Relaxed structures: AuSb2

In AuSb2, one Sb atom in 16 was replaced by Ge, As or Pb. All runs used one cell of 24 atoms, in which the atoms and the lattice relaxed.

Pb substituting for Sb in AuSb2 (Pa-3), 1 in 16, relaxed in PBE (VASP):
{"group": "R3", "cell": {"a": 9.641, "c": 23.333}, "sites": [["Au", "3a", 0, 0, 0.0007], ["Au", "3a", 0, 0, 0.4991], ["Au", "9b", 0.0073, 0.5047, 0.9987], ["Au", "9b", 0.1669, 0.8319, 0.8336], ["Pb", "3a", 0, 0, 0.6898], ["Sb", "3a", 0, 0, 0.1858], ["Sb", "3a", 0, 0, 0.3095], ["Sb", "3a", 0, 0, 0.8198], ["Sb", "9b", 0.0023, 0.7525, 0.5625], ["Sb", "9b", 0.0023, 0.7496, 0.0621], ["Sb", "9b", 0.0821, 0.4153, 0.1035], ["Sb", "9b", 0.0839, 0.4158, 0.6047]]}
